Relaxed structures: SnPtS3Se

In a sheet of SnPtS3Se, every Sn atom was replaced by Ti or Zr. Each began in the structure of SnPtS3Se, and the atoms and the in-plane lattice relaxed within its symmetry.

A sheet of SnPtS3Se, relaxed in LDA (VASP):
6
Lattice="0 -6.2503 0 3.6146 0 0 0 0 15.7917" pbc="T T F"
Se 0 -4.035 6.489
S 1.807 -1.184 6.544
Pt 1.807 -3.11 7.909
Sn 0 -0.019 7.94
S 0 -2.23 9.203
S 1.807 -5.048 9.286

A sheet of TiPtS3Se, relaxed in PBE (GPAW):
6
Lattice="0 -5.8843 0 3.5189 0 0 0 0 15.7695" pbc="T T F"
S 1.759 -0.916 6.38
Se 0 -3.85 6.533
Pt 1.759 -2.795 7.942
Ti 0 -0.28 7.904
S 1.759 -4.877 9.143
S 0 -1.992 9.467

A sheet of TiPtS3Se, relaxed in LDA (VASP):
6
Lattice="0 -5.7198 0 3.4396 0 0 0 0 15.7695" pbc="T T F"
S 1.72 -0.879 6.372
Se 0 -3.753 6.552
Pt 1.72 -2.691 7.948
Ti 0 -0.291 7.895
S 1.72 -4.746 9.128
S 0 -1.939 9.474

A sheet of ZrPtS3Se, relaxed in PBE (GPAW):
6
Lattice="0 -6.051 0 3.653 0 0 0 0 15.8335" pbc="T T F"
S 1.826 -1.004 6.369
Se 0 -3.852 6.54
Pt 1.826 -2.886 7.969
Zr 0 -0.262 7.956
S 1.826 -4.946 9.23
S 0 -2.178 9.497

A sheet of ZrPtS3Se, relaxed in LDA (VASP):
6
Lattice="0 -5.896 0 3.5828 0 0 0 0 15.8335" pbc="T T F"
S 1.791 -0.975 6.359
Se 0 -3.749 6.559
Zr 0 -0.27 7.947
Pt 1.791 -2.788 7.976
S 1.791 -4.816 9.221
S 0 -2.141 9.5

A sheet of TiPtS3Se, held on the lattice of SnPtS3Se, relaxed in PBE (GPAW):
6
Lattice="0 -6.36 0 3.6828 0 0 0 0 15.7917" pbc="T T F"
S 1.841 -1.036 6.533
Se 0 -4.142 6.58
Pt 1.841 -3.083 7.921
Ti 0 -0.246 7.954
S 1.841 -5.228 9.054
S 0 -2.164 9.328

A sheet of TiPtS3Se, held on the lattice of SnPtS3Se, relaxed in LDA (VASP):
6
Lattice="0 -6.2502 0 3.6146 0 0 0 0 15.7917" pbc="T T F"
S 1.807 -1.014 6.529
Se 0 -4.075 6.619
Pt 1.807 -3.004 7.932
Ti 0 -0.265 7.94
S 1.807 -5.138 9.018
S 0 -2.13 9.332
